Relaxed structures: Ga4Al4TeSe7

A uniaxial stress strained Ga4Al4TeSe7 along [11-20]. Positive strain is tensile. Indices refer to the conventional cell of the ordered crystal (P3m1). The atoms and the rest of the lattice relaxed, so that the only stress is the imposed one.

Ga4Al4TeSe7 (P3m1), relaxed in optPBE-vdW (VASP):
{"group": "P3m1", "cell": {"a": 3.86, "c": 33.291}, "sites": [["Al", "1a", 0, 0, 0.0388], ["Al", "1a", 0, 0, 0.9612], ["Al", "1b", "1/3", "2/3", 0.2094], ["Al", "1c", "2/3", "1/3", 0.7136], ["Ga", "1a", 0, 0, 0.4689], ["Ga", "1a", 0, 0, 0.543], ["Ga", "1b", "1/3", "2/3", 0.2849], ["Ga", "1c", "2/3", "1/3", 0.7891], ["Se", "1a", 0, 0, 0.1757], ["Se", "1a", 0, 0, 0.3205], ["Se", "1a", 0, 0, 0.6799], ["Se", "1a", 0, 0, 0.8247], ["Se", "1b", "1/3", "2/3", 0.5783], ["Se", "1c", "2/3", "1/3", 0.0731], ["Se", "1c", "2/3", "1/3", 0.9273], ["Te", "1b", "1/3", "2/3", 0.4266]]}

Ga4Al4TeSe7 (P3m1), relaxed in r2SCAN+D3(BJ)-ATM (our DFT code):
{"group": "P3m1", "cell": {"a": 3.794, "c": 32.857}, "sites": [["Al", "1a", 0, 0, 0.039], ["Al", "1a", 0, 0, 0.9607], ["Al", "1b", "1/3", "2/3", 0.2098], ["Al", "1c", "2/3", "1/3", 0.7135], ["Ga", "1a", 0, 0, 0.4691], ["Ga", "1a", 0, 0, 0.5428], ["Ga", "1b", "1/3", "2/3", 0.2854], ["Ga", "1c", "2/3", "1/3", 0.7891], ["Se", "1a", 0, 0, 0.1762], ["Se", "1a", 0, 0, 0.3205], ["Se", "1a", 0, 0, 0.6799], ["Se", "1a", 0, 0, 0.8242], ["Se", "1b", "1/3", "2/3", 0.5776], ["Se", "1c", "2/3", "1/3", 0.0732], ["Se", "1c", "2/3", "1/3", 0.9269], ["Te", "1b", "1/3", "2/3", 0.4271]]}

Ga4Al4TeSe7 (P3m1), -2% uniaxial strain along [11-20], relaxed in r2SCAN+D3(BJ) (our DFT code):
{"group": "Cm", "cell": {"a": 6.595, "b": 3.714, "c": 32.815, "beta": 90.01}, "sites": [["Al", "2a", 0.1681, 0.5, 0.2098], ["Al", "2a", 0.3321, 0, 0.7135], ["Al", "2a", 0.4988, 0.5, 0.9607], ["Al", "2a", 0.4988, 0.5, 0.039], ["Ga", "2a", 0, 0, 0.4691], ["Ga", "2a", 0.0019, 0, 0.5427], ["Ga", "2a", 0.1684, 0.5, 0.2855], ["Ga", "2a", 0.3317, 0, 0.7892], ["Se", "2a", 0.0008, 0, 0.8247], ["Se", "2a", 0.0012, 0, 0.6794], ["Se", "2a", 0.1709, 0.5, 0.578], ["Se", "2a", 0.3295, 0, 0.9264], ["Se", "2a", 0.3296, 0, 0.0737], ["Se", "2a", 0.499, 0.5, 0.1757], ["Se", "2a", 0.4994, 0.5, 0.321], ["Te", "2a", 0.17, 0.5, 0.4266]]}

Ga4Al4TeSe7 (P3m1), -2% uniaxial strain along [11-20], relaxed in rVV10 (our DFT code):
{"group": "Cm", "cell": {"a": 6.732, "b": 3.791, "c": 32.724, "beta": 90.01}, "sites": [["Al", "2a", 0.1681, 0.5, 0.2087], ["Al", "2a", 0.3319, 0, 0.713], ["Al", "2a", 0.4989, 0.5, 0.0394], ["Al", "2a", 0.4989, 0.5, 0.9605], ["Ga", "2a", 0.0017, 0, 0.5436], ["Ga", "2a", 0.1681, 0.5, 0.2855], ["Ga", "2a", 0.3321, 0, 0.7898], ["Ga", "2a", 0.4999, 0.5, 0.4683], ["Se", "2a", 0.0008, 0, 0.6784], ["Se", "2a", 0.001, 0, 0.8264], ["Se", "2a", 0.1706, 0.5, 0.58], ["Se", "2a", 0.3299, 0, 0.9256], ["Se", "2a", 0.3299, 0, 0.0747], ["Se", "2a", 0.4992, 0.5, 0.1741], ["Se", "2a", 0.4992, 0.5, 0.3221], ["Te", "2a", 0.1698, 0.5, 0.4249]]}

Ga4Al4TeSe7 (P3m1), -2% uniaxial strain along [11-20], relaxed in HSE06+D3(BJ) (our DFT code):
{"group": "Cm", "cell": {"a": 6.535, "b": 3.68, "c": 31.989, "beta": 90.01}, "sites": [["Al", "2a", 0.1684, 0.5, 0.2095], ["Al", "2a", 0.3321, 0, 0.7124], ["Al", "2a", 0.4936, 0.5, 0.9602], ["Al", "2a", 0.4938, 0.5, 0.04], ["Ga", "2a", 0.0049, 0, 0.4678], ["Ga", "2a", 0.0068, 0, 0.5433], ["Ga", "2a", 0.1698, 0.5, 0.2869], ["Ga", "2a", 0.3304, 0, 0.7898], ["Se", "2a", 0.0005, 0, 0.3235], ["Se", "2a", 0.0013, 0, 0.6771], ["Se", "2a", 0.1759, 0.5, 0.5796], ["Se", "2a", 0.3243, 0, 0.9248], ["Se", "2a", 0.3246, 0, 0.0757], ["Se", "2a", 0.4991, 0.5, 0.1742], ["Se", "2a", 0.4997, 0.5, 0.8263], ["Te", "2a", 0.175, 0.5, 0.424]]}

Ga4Al4TeSe7 (P3m1), -1% uniaxial strain along [11-20], relaxed in r2SCAN+D3(BJ) (our DFT code):
{"group": "Cm", "cell": {"a": 6.58, "b": 3.752, "c": 32.753, "beta": 90.0}, "sites": [["Al", "2a", 0.1673, 0.5, 0.2097], ["Al", "2a", 0.3328, 0, 0.7134], ["Al", "2a", 0.4998, 0.5, 0.9607], ["Al", "2a", 0.4999, 0.5, 0.0391], ["Ga", "2a", 0.0005, 0, 0.5428], ["Ga", "2a", 0.1675, 0.5, 0.2855], ["Ga", "2a", 0.3325, 0, 0.7892], ["Ga", "2a", 0.4996, 0.5, 0.469], ["Se", "2a", 0.0004, 0, 0.8246], ["Se", "2a", 0.0007, 0, 0.6795], ["Se", "2a", 0.1683, 0.5, 0.578], ["Se", "2a", 0.3319, 0, 0.9265], ["Se", "2a", 0.332, 0, 0.0737], ["Se", "2a", 0.4994, 0.5, 0.1757], ["Se", "2a", 0.4996, 0.5, 0.3209], ["Te", "2a", 0.1679, 0.5, 0.4267]]}

Ga4Al4TeSe7 (P3m1), -1% uniaxial strain along [11-20], relaxed in rVV10 (our DFT code):
{"group": "Cm", "cell": {"a": 6.716, "b": 3.83, "c": 32.655, "beta": 90.0}, "sites": [["Al", "2a", 0.1674, 0.5, 0.2086], ["Al", "2a", 0.3326, 0, 0.7129], ["Al", "2a", 0.4994, 0.5, 0.0395], ["Al", "2a", 0.4995, 0.5, 0.9604], ["Ga", "2a", 0.0009, 0, 0.5438], ["Ga", "2a", 0.1674, 0.5, 0.2856], ["Ga", "2a", 0.3327, 0, 0.7899], ["Ga", "2a", 0.4999, 0.5, 0.4682], ["Se", "2a", 0.0004, 0, 0.6784], ["Se", "2a", 0.0005, 0, 0.8263], ["Se", "2a", 0.1686, 0.5, 0.58], ["Se", "2a", 0.3316, 0, 0.9257], ["Se", "2a", 0.3316, 0, 0.0746], ["Se", "2a", 0.4996, 0.5, 0.1741], ["Se", "2a", 0.4996, 0.5, 0.3221], ["Te", "2a", 0.1682, 0.5, 0.4249]]}

Ga4Al4TeSe7 (P3m1), -1% uniaxial strain along [11-20], relaxed in HSE06+D3(BJ) (our DFT code):
{"group": "Cm", "cell": {"a": 6.52, "b": 3.717, "c": 31.919, "beta": 90.0}, "sites": [["Al", "2a", 0.1678, 0.5, 0.2093], ["Al", "2a", 0.3324, 0, 0.7123], ["Al", "2a", 0.4964, 0.5, 0.9601], ["Al", "2a", 0.4965, 0.5, 0.04], ["Ga", "2a", 0.0028, 0, 0.4677], ["Ga", "2a", 0.0037, 0, 0.5434], ["Ga", "2a", 0.168, 0.5, 0.2869], ["Ga", "2a", 0.3322, 0, 0.7899], ["Se", "2a", 0.0001, 0, 0.3234], ["Se", "2a", 0.0001, 0, 0.8263], ["Se", "2a", 0.0004, 0, 0.6772], ["Se", "2a", 0.1717, 0.5, 0.5796], ["Se", "2a", 0.3284, 0, 0.9248], ["Se", "2a", 0.3285, 0, 0.0757], ["Se", "2a", 0.4998, 0.5, 0.1742], ["Te", "2a", 0.1712, 0.5, 0.424]]}

Ga4Al4TeSe7 (P3m1), +1% uniaxial strain along [11-20], relaxed in r2SCAN+D3(BJ) (our DFT code):
{"group": "Cm", "cell": {"a": 6.548, "b": 3.828, "c": 32.619, "beta": 90.0}, "sites": [["Al", "2a", 0.1655, 0.5, 0.7133], ["Al", "2a", 0.3345, 0, 0.2094], ["Al", "2a", 0.4976, 0.5, 0.0393], ["Al", "2a", 0.4978, 0.5, 0.9605], ["Ga", "2a", 0.0016, 0, 0.4689], ["Ga", "2a", 0.0026, 0, 0.5431], ["Ga", "2a", 0.1661, 0.5, 0.7894], ["Ga", "2a", 0.3341, 0, 0.2856], ["Se", "2a", 0.0001, 0, 0.6796], ["Se", "2a", 0.0006, 0, 0.8246], ["Se", "2a", 0.1631, 0.5, 0.0735], ["Se", "2a", 0.1632, 0.5, 0.9266], ["Se", "2a", 0.3371, 0, 0.578], ["Se", "2a", 0.4997, 0.5, 0.3207], ["Se", "2a", 0.4999, 0.5, 0.1758], ["Te", "2a", 0.3366, 0, 0.4268]]}

Ga4Al4TeSe7 (P3m1), +1% uniaxial strain along [11-20], relaxed in rVV10 (our DFT code):
{"group": "Cm", "cell": {"a": 6.684, "b": 3.907, "c": 32.51, "beta": 90.0}, "sites": [["Al", "2a", 0.166, 0.5, 0.7127], ["Al", "2a", 0.334, 0, 0.2084], ["Al", "2a", 0.4994, 0.5, 0.0397], ["Al", "2a", 0.4994, 0.5, 0.9602], ["Ga", "2a", 0.0009, 0, 0.544], ["Ga", "2a", 0.1661, 0.5, 0.7901], ["Ga", "2a", 0.334, 0, 0.2857], ["Ga", "2a", 0.4999, 0.5, 0.468], ["Se", "2a", 0.0004, 0, 0.6785], ["Se", "2a", 0.0005, 0, 0.8263], ["Se", "2a", 0.1649, 0.5, 0.9258], ["Se", "2a", 0.165, 0.5, 0.0746], ["Se", "2a", 0.3353, 0, 0.58], ["Se", "2a", 0.4996, 0.5, 0.322], ["Se", "2a", 0.4996, 0.5, 0.1742], ["Te", "2a", 0.3349, 0, 0.425]]}

Ga4Al4TeSe7 (P3m1), +1% uniaxial strain along [11-20], relaxed in HSE06+D3(BJ) (our DFT code):
{"group": "Cm", "cell": {"a": 6.488, "b": 3.792, "c": 31.792, "beta": 90.0}, "sites": [["Al", "2a", 0.1657, 0.5, 0.7121], ["Al", "2a", 0.3343, 0, 0.2091], ["Al", "2a", 0.4981, 0.5, 0.0402], ["Al", "2a", 0.4981, 0.5, 0.96], ["Ga", "2a", 0.0013, 0, 0.4676], ["Ga", "2a", 0.0022, 0, 0.5436], ["Ga", "2a", 0.1658, 0.5, 0.79], ["Ga", "2a", 0.3342, 0, 0.287], ["Se", "2a", 0.0004, 0, 0.6773], ["Se", "2a", 0.0004, 0, 0.8262], ["Se", "2a", 0.1634, 0.5, 0.0756], ["Se", "2a", 0.1635, 0.5, 0.925], ["Se", "2a", 0.3368, 0, 0.5796], ["Se", "2a", 0.4996, 0.5, 0.3232], ["Se", "2a", 0.4996, 0.5, 0.1743], ["Te", "2a", 0.3364, 0, 0.4242]]}

Ga4Al4TeSe7 (P3m1), +2% uniaxial strain along [11-20], relaxed in r2SCAN+D3(BJ) (our DFT code):
{"group": "Cm", "cell": {"a": 6.531, "b": 3.866, "c": 32.547, "beta": 90.0}, "sites": [["Al", "2a", 0.1657, 0.5, 0.7132], ["Al", "2a", 0.3346, 0, 0.2093], ["Al", "2a", 0.4913, 0.5, 0.0393], ["Al", "2a", 0.4913, 0.5, 0.9604], ["Ga", "2a", 0.0072, 0, 0.4688], ["Ga", "2a", 0.0092, 0, 0.5432], ["Ga", "2a", 0.165, 0.5, 0.7895], ["Ga", "2a", 0.3353, 0, 0.2856], ["Se", "2a", 0.0006, 0, 0.8245], ["Se", "2a", 0.0015, 0, 0.6797], ["Se", "2a", 0.1555, 0.5, 0.9267], ["Se", "2a", 0.1555, 0.5, 0.0735], ["Se", "2a", 0.3448, 0, 0.578], ["Se", "2a", 0.4987, 0.5, 0.1758], ["Se", "2a", 0.4998, 0.5, 0.3207], ["Te", "2a", 0.3439, 0, 0.4268]]}

Ga4Al4TeSe7 (P3m1), +2% uniaxial strain along [11-20], relaxed in rVV10 (our DFT code):
{"group": "Cm", "cell": {"a": 6.665, "b": 3.946, "c": 32.436, "beta": 90.02}, "sites": [["Al", "2a", 0.1659, 0.5, 0.7126], ["Al", "2a", 0.3346, 0, 0.2082], ["Al", "2a", 0.4853, 0.5, 0.9602], ["Al", "2a", 0.4856, 0.5, 0.0397], ["Ga", "2a", 0.0126, 0, 0.468], ["Ga", "2a", 0.0145, 0, 0.5441], ["Ga", "2a", 0.1653, 0.5, 0.7902], ["Ga", "2a", 0.3356, 0, 0.2858], ["Se", "2a", 0.0003, 0, 0.3219], ["Se", "2a", 0.0008, 0, 0.8263], ["Se", "2a", 0.0016, 0, 0.6785], ["Se", "2a", 0.1496, 0.5, 0.9258], ["Se", "2a", 0.1502, 0.5, 0.0745], ["Se", "2a", 0.35, 0, 0.58], ["Se", "2a", 0.4989, 0.5, 0.1742], ["Te", "2a", 0.3492, 0, 0.425]]}

Ga4Al4TeSe7 (P3m1), +2% uniaxial strain along [11-20], relaxed in optPBE-vdW (VASP):
{"group": "Cm", "cell": {"a": 6.653, "b": 3.937, "c": 33.144, "beta": 90.01}, "sites": [["Al", "2a", 0.1654, 0.5, 0.7134], ["Al", "2a", 0.3347, 0, 0.2091], ["Al", "2a", 0.4921, 0.5, 0.0389], ["Al", "2a", 0.4921, 0.5, 0.961], ["Ga", "2a", 0.0063, 0, 0.4689], ["Ga", "2a", 0.0084, 0, 0.5433], ["Ga", "2a", 0.1652, 0.5, 0.7893], ["Ga", "2a", 0.3353, 0, 0.2849], ["Se", "2a", 0.0007, 0, 0.8246], ["Se", "2a", 0.001, 0, 0.6801], ["Se", "2a", 0.1565, 0.5, 0.9274], ["Se", "2a", 0.1566, 0.5, 0.0729], ["Se", "2a", 0.3438, 0, 0.5785], ["Se", "2a", 0.4991, 0.5, 0.1757], ["Se", "2a", 0.4999, 0.5, 0.3203], ["Te", "2a", 0.3428, 0, 0.4268]]}

Ga4Al4TeSe7 (P3m1), +2% uniaxial strain along [11-20], relaxed in r2SCAN+D3(BJ)-ATM (our DFT code):
{"group": "Cm", "cell": {"a": 6.539, "b": 3.87, "c": 32.707, "beta": 90.0}, "sites": [["Al", "2a", 0.1658, 0.5, 0.2867], ["Al", "2a", 0.3344, 0, 0.7905], ["Al", "2a", 0.4926, 0.5, 0.9609], ["Al", "2a", 0.4926, 0.5, 0.0394], ["Ga", "2a", 0.0061, 0, 0.5311], ["Ga", "2a", 0.0081, 0, 0.457], ["Ga", "2a", 0.1649, 0.5, 0.2107], ["Ga", "2a", 0.3354, 0, 0.7145], ["Se", "2a", 0.0004, 0, 0.1758], ["Se", "2a", 0.0016, 0, 0.32], ["Se", "2a", 0.1568, 0.5, 0.073], ["Se", "2a", 0.1568, 0.5, 0.9269], ["Se", "2a", 0.3435, 0, 0.4224], ["Se", "2a", 0.4986, 0.5, 0.8238], ["Se", "2a", 0.4998, 0.5, 0.6796], ["Te", "2a", 0.3427, 0, 0.5728]]}

Ga4Al4TeSe7 (P3m1), +2% uniaxial strain along [11-20], relaxed in HSE06+D3(BJ) (our DFT code):
{"group": "Cm", "cell": {"a": 6.471, "b": 3.83, "c": 31.733, "beta": 90.01}, "sites": [["Al", "2a", 0.1657, 0.5, 0.7121], ["Al", "2a", 0.3347, 0, 0.2089], ["Al", "2a", 0.4886, 0.5, 0.9599], ["Al", "2a", 0.489, 0.5, 0.0402], ["Ga", "2a", 0.0097, 0, 0.4676], ["Ga", "2a", 0.0113, 0, 0.5437], ["Ga", "2a", 0.1643, 0.5, 0.7901], ["Ga", "2a", 0.3364, 0, 0.287], ["Se", "2a", 0.0002, 0, 0.8262], ["Se", "2a", 0.0006, 0, 0.3231], ["Se", "2a", 0.0017, 0, 0.6775], ["Se", "2a", 0.1526, 0.5, 0.9251], ["Se", "2a", 0.1531, 0.5, 0.0754], ["Se", "2a", 0.347, 0, 0.5796], ["Se", "2a", 0.4987, 0.5, 0.1743], ["Te", "2a", 0.3464, 0, 0.4243]]}

Ga4Al4TeSe7 (P3m1), +2% uniaxial strain along [11-20], other dimensions held, relaxed in r2SCAN+D3(BJ) (our DFT code):
{"group": "Cm", "cell": {"a": 6.565, "b": 3.866, "c": 32.686, "beta": 90.0}, "sites": [["Al", "2a", 0.1657, 0.5, 0.7134], ["Al", "2a", 0.3348, 0, 0.2095], ["Al", "2a", 0.4945, 0.5, 0.0393], ["Al", "2a", 0.4946, 0.5, 0.9606], ["Ga", "2a", 0.0042, 0, 0.4688], ["Ga", "2a", 0.0057, 0, 0.5429], ["Ga", "2a", 0.1654, 0.5, 0.7894], ["Ga", "2a", 0.335, 0, 0.2855], ["Se", "2a", 0.0005, 0, 0.8242], ["Se", "2a", 0.0009, 0, 0.6801], ["Se", "2a", 0.1592, 0.5, 0.0732], ["Se", "2a", 0.1593, 0.5, 0.9272], ["Se", "2a", 0.3407, 0, 0.5774], ["Se", "2a", 0.4995, 0.5, 0.1762], ["Se", "2a", 0.4999, 0.5, 0.3203], ["Te", "2a", 0.3402, 0, 0.4271]]}

Ga4Al4TeSe7 (P3m1), +2% uniaxial strain along [11-20], other dimensions held, relaxed in rVV10 (our DFT code):
{"group": "Cm", "cell": {"a": 6.7, "b": 3.946, "c": 32.582, "beta": 90.0}, "sites": [["Al", "2a", 0.1658, 0.5, 0.7128], ["Al", "2a", 0.3342, 0, 0.2084], ["Al", "2a", 0.4958, 0.5, 0.0396], ["Al", "2a", 0.4959, 0.5, 0.9603], ["Ga", "2a", 0.0032, 0, 0.4681], ["Ga", "2a", 0.0047, 0, 0.544], ["Ga", "2a", 0.1658, 0.5, 0.79], ["Ga", "2a", 0.3343, 0, 0.2857], ["Se", "2a", 0.0008, 0, 0.8259], ["Se", "2a", 0.0009, 0, 0.6789], ["Se", "2a", 0.1607, 0.5, 0.0741], ["Se", "2a", 0.1608, 0.5, 0.9262], ["Se", "2a", 0.3397, 0, 0.5796], ["Se", "2a", 0.4991, 0.5, 0.1745], ["Se", "2a", 0.4993, 0.5, 0.3216], ["Te", "2a", 0.3391, 0, 0.4254]]}

Ga4Al4TeSe7 (P3m1), +2% uniaxial strain along [11-20], other dimensions held, relaxed in HSE06+D3(BJ) (our DFT code):
{"group": "Cm", "cell": {"a": 6.504, "b": 3.83, "c": 31.86, "beta": 90.0}, "sites": [["Al", "2a", 0.1657, 0.5, 0.7121], ["Al", "2a", 0.3343, 0, 0.2091], ["Al", "2a", 0.4964, 0.5, 0.0401], ["Al", "2a", 0.4966, 0.5, 0.96], ["Ga", "2a", 0.0029, 0, 0.4677], ["Ga", "2a", 0.0043, 0, 0.5437], ["Ga", "2a", 0.1653, 0.5, 0.7899], ["Ga", "2a", 0.3344, 0, 0.287], ["Se", "2a", 0.0006, 0, 0.8257], ["Se", "2a", 0.001, 0, 0.6777], ["Se", "2a", 0.161, 0.5, 0.075], ["Se", "2a", 0.1612, 0.5, 0.9254], ["Se", "2a", 0.3395, 0, 0.5793], ["Se", "2a", 0.4989, 0.5, 0.1748], ["Se", "2a", 0.4991, 0.5, 0.3228], ["Te", "2a", 0.3389, 0, 0.4247]]}
